LiCuClBr (P3m1)

The starting structure is that of CuCl (P6_3mc), with 1/2 of the Cl replaced by Br and 1/2 of the Cu replaced by Li in one ordered arrangement.

Our DFT code relaxed the cell in PBEsol, with our DFT code's soft PAW datasets, plane waves to 420 eV, Gaussian smearing of 0.02 eV. That geometry also served for the hybrid HSE06 (VASP). A copy was also relaxed with the machine-learned potential PET-MAD-S 1.6 and r2SCAN (our DFT code).

Computing times, on virtual CPUs of a shared Intel Xeon (Granite Rapids) server
Method | k-points | One run
PBEsol (our DFT code) | 9×9×5 | 27 s on 1 CPU
r2SCAN (our DFT code) | 9×9×5 | 23 s on 1 CPU
HSE06 (VASP) | 5×5×3 | not given
PET-MAD-S 1.6 | n/a | under 1 s on 1 CPU
One run is the wall time to compute the 4-atom cell from scratch, at fixed geometry with those k-points, plus any analysis of its bands, orbitals and charges, which differs between methods.

The formation energy's elemental references include the Br2 molecule.

{"space_group": "P3m1 (No. 156)", "abc_angstrom": [3.872, 3.872, 6.415], "angles": [90, 90, 120], "sites": [["Li", "1b", 0.3333, 0.6667, 0.8565], ["Cl", "1b", 0.3333, 0.6667, 0.4908], ["Cu", "1a", 0, 0, 0.391], ["Br", "1a", 0, 0, 0.0117]]}

Li has 3 Br at 2.45 and 1 Cl at 2.35 Å; Cu has 1 Br at 2.43 and 3 Cl at 2.33 Å.

Band gap (eV): PBEsol gives 1.27, HSE06 gives 3.18, r2SCAN gives 1.70
Formation energy (eV/atom): PBEsol gives −1.031, PET-MAD-S 1.6 gives −1.190, r2SCAN gives −1.187
Volume per atom (Å³): PBEsol gives 20.83, PET-MAD-S 1.6 gives 21.41, r2SCAN gives 21.51
Bulk modulus (GPa): PBEsol gives 38, PET-MAD-S 1.6 gives 38
Harmonic-mean electron mass (m_e): PBEsol gives 0.299, r2SCAN gives 0.337
Shear modulus (GPa): PBEsol gives 9, PET-MAD-S 1.6 gives 10
Debye temperature from elasticity (K): PBEsol gives 191, PET-MAD-S 1.6 gives 200

In PBEsol the gap is direct; the valence edge is mainly Cu d.

At 0 K, PBEsol finds no imaginary vibration at the zone centre.